Relaxed structures: HfZrO4

Films of HfZrO4 with (110) faces were cut to different thicknesses. Each has the bulk's composition, and bare surfaces. The in-plane lattice was held at the bulk's, and all atoms relaxed.

HfZrO4 (I41/amd), relaxed in HSE06 (VASP):
{"group": "I4_1/amd", "origin": 2, "cell": {"a": 5.049, "c": 10.097}, "sites": [["Hf", "4a", 0, 0.25, 0.875], ["O", "16f", 0.2477, 0, 0], ["Zr", "4b", 0, 0.25, 0.375]]}

HfZrO4 (I41/amd), relaxed in PBEsol (VASP):
{"group": "I4_1/amd", "origin": 2, "cell": {"a": 5.044, "c": 10.086}, "sites": [["Hf", "4a", 0, 0.25, 0.875], ["O", "16f", 0.2475, 0, 0], ["Zr", "4b", 0, 0.25, 0.375]]}

The (110) surface of HfZrO4 (I41/amd), 3.6 Å film, relaxed in HSE06 (VASP):
12
Lattice="6.1833 -0.0001 0 -2.0606 5.8299 0 0 0 14.8008" pbc="T T F"
O 3.169 2.168 6.436
O 0.954 3.662 6.436
O 5.114 0.792 6.481
O -0.991 5.038 6.481
Zr 3.092 0 6.861
Hf -1.03 2.915 6.916
Zr 0 0 7.94
Hf 2.061 2.915 7.885
O 2.022 0.792 8.32
O 2.101 5.038 8.32
O 0.077 2.168 8.365
O 4.045 3.662 8.365

The (110) surface of HfZrO4 (I41/amd), 3.6 Å film, relaxed in PBEsol (VASP):
12
Lattice="6.1769 0 0 -2.0584 5.8238 0 0 0 14.8008" pbc="T T F"
O 3.166 2.166 6.43
O 0.952 3.658 6.43
O 5.108 0.792 6.473
O -0.99 5.032 6.473
Zr 3.088 0 6.864
Hf -1.029 2.912 6.918
Zr 0 0 7.937
Hf 2.059 2.912 7.883
O 2.02 0.792 8.328
O 2.099 5.032 8.328
O 0.078 2.166 8.371
O 4.041 3.658 8.371

The (110) surface of HfZrO4 (I41/amd), 3.6 Å film, relaxed in r2SCAN (VASP):
12
Lattice="6.2001 0.0001 0 -2.066 5.8457 0 0 0 14.8008" pbc="T T F"
O 3.181 2.18 6.426
O 0.953 3.666 6.426
O 5.133 0.798 6.482
O -0.999 5.048 6.482
Zr 3.1 0 6.853
Hf -1.033 2.923 6.921
Zr 0 0 7.948
Hf 2.067 2.923 7.88
O 2.033 0.798 8.319
O 2.101 5.048 8.319
O 0.081 2.18 8.375
O 4.053 3.666 8.375

The (110) surface of HfZrO4 (I41/amd), 5.3 Å film, relaxed in HSE06 (VASP):
18
Lattice="6.1833 -0.0001 0 -2.0606 5.8299 0 0 0 16.5841" pbc="T T F"
O 5.124 0.779 6.504
O 3.143 2.18 6.52
O 0.979 3.65 6.52
O -1.001 5.05 6.504
Zr 3.092 0 6.647
Hf -1.03 2.915 6.701
Zr 0 0 8.292
O 2.062 0.737 8.271
O 0.008 2.19 8.313
Hf 2.061 2.915 8.292
O 4.115 3.64 8.313
O 2.06 5.093 8.271
Hf 3.092 0 9.883
Zr -1.03 2.915 9.937
O 5.095 0.739 10.08
O 3.115 2.14 10.064
O 1.008 3.69 10.064
O -0.973 5.091 10.08

The (110) surface of HfZrO4 (I41/amd), 5.3 Å film, relaxed in PBEsol (VASP):
18
Lattice="6.1769 0 0 -2.0584 5.8238 0 0 0 16.5841" pbc="T T F"
O 5.124 0.777 6.503
O 3.137 2.182 6.52
O 0.981 3.642 6.52
O -1.005 5.046 6.503
Zr 3.088 0 6.647
Hf -1.029 2.912 6.705
Zr 0 0 8.292
O 2.059 0.739 8.27
O 0.011 2.187 8.314
Hf 2.059 2.912 8.292
O 4.108 3.637 8.314
O 2.06 5.085 8.27
Hf 3.088 0 9.879
Zr -1.029 2.912 9.937
O 5.093 0.734 10.081
O 3.107 2.139 10.064
O 1.012 3.685 10.064
O -0.974 5.09 10.081

The (110) surface of HfZrO4 (I41/amd), 5.3 Å film, relaxed in r2SCAN (VASP):
18
Lattice="6.2001 0.0001 0 -2.066 5.8457 0 0 0 16.5841" pbc="T T F"
O 5.145 0.788 6.495
O 3.154 2.195 6.518
O 0.98 3.651 6.518
O -1.01 5.058 6.495
Zr 3.1 0 6.634
Hf -1.033 2.923 6.704
Zr 0 0 8.292
O 2.068 0.74 8.262
O 0.009 2.197 8.322
Hf 2.067 2.923 8.292
O 4.125 3.649 8.322
O 2.066 5.106 8.262
Hf 3.1 0 9.881
Zr -1.033 2.923 9.95
O 5.105 0.733 10.089
O 3.116 2.14 10.066
O 1.019 3.706 10.066
O -0.971 5.113 10.089

The (110) surface of HfZrO4 (I41/amd), 7.1 Å film, relaxed in HSE06 (VASP):
24
Lattice="6.1833 -0.0001 0 -2.0606 5.8299 0 0 0 18.3673" pbc="T T F"
O 3.158 2.192 6.407
O 0.965 3.638 6.407
O 5.128 0.794 6.473
O -1.006 5.036 6.473
Zr 3.092 0 6.721
Hf -1.03 2.915 6.777
Zr 0 0 8.048
Hf 2.061 2.915 7.961
O 2.058 0.781 8.234
O 2.065 5.049 8.234
O 0.04 2.21 8.318
O 4.083 3.62 8.318
O 5.113 0.705 10.049
O -0.99 5.125 10.049
O 3.095 2.134 10.134
O 1.028 3.695 10.134
Zr -1.03 2.915 10.32
Hf 3.092 0 10.407
Hf 0 0 11.59
Zr 2.061 2.915 11.647
O 0.025 2.121 11.895
O 4.098 3.709 11.895
O 1.995 0.723 11.96
O 2.128 5.107 11.96

The (110) surface of HfZrO4 (I41/amd), 7.1 Å film, relaxed in PBEsol (VASP):
24
Lattice="6.1769 0 0 -2.0584 5.8238 0 0 0 18.3673" pbc="T T F"
O 3.149 2.185 6.424
O 0.969 3.639 6.424
O 5.121 0.788 6.464
O -1.003 5.036 6.464
Zr 3.088 0 6.735
Hf -1.029 2.912 6.784
Zr 0 0 8.04
Hf 2.059 2.912 7.983
O 2.053 0.772 8.26
O 0.038 2.198 8.319
O 4.081 3.626 8.319
O 2.065 5.052 8.26
O 5.11 0.714 10.048
O -0.991 5.11 10.048
O 3.094 2.14 10.108
O 1.024 3.684 10.108
Zr -1.029 2.912 10.327
Hf 3.088 0 10.384
Hf 0 0 11.583
Zr 2.059 2.912 11.632
O 1.998 0.727 11.943
O 0.027 2.124 11.904
O 4.092 3.7 11.904
O 2.12 5.097 11.943

The (110) surface of HfZrO4 (I41/amd), 7.1 Å film, relaxed in r2SCAN (VASP):
24
Lattice="6.2001 0.0001 0 -2.066 5.8457 0 0 0 18.3673" pbc="T T F"
O 3.17 2.206 6.397
O 0.965 3.639 6.397
O 5.147 0.802 6.469
O -1.013 5.044 6.469
Zr 3.1 0 6.711
Hf -1.033 2.923 6.778
Zr 0 0 8.049
Hf 2.067 2.923 7.954
O 2.068 0.787 8.229
O 2.067 5.059 8.229
O 0.044 2.221 8.324
O 4.09 3.625 8.324
O 5.123 0.702 10.043
O -0.989 5.144 10.043
O 3.1 2.136 10.138
O 1.035 3.71 10.138
Zr -1.033 2.923 10.318
Hf 3.1 0 10.414
Hf 0 0 11.589
Zr 2.067 2.923 11.657
O 0.02 2.121 11.899
O 4.114 3.725 11.899
O 1.998 0.717 11.97
O 2.137 5.129 11.97
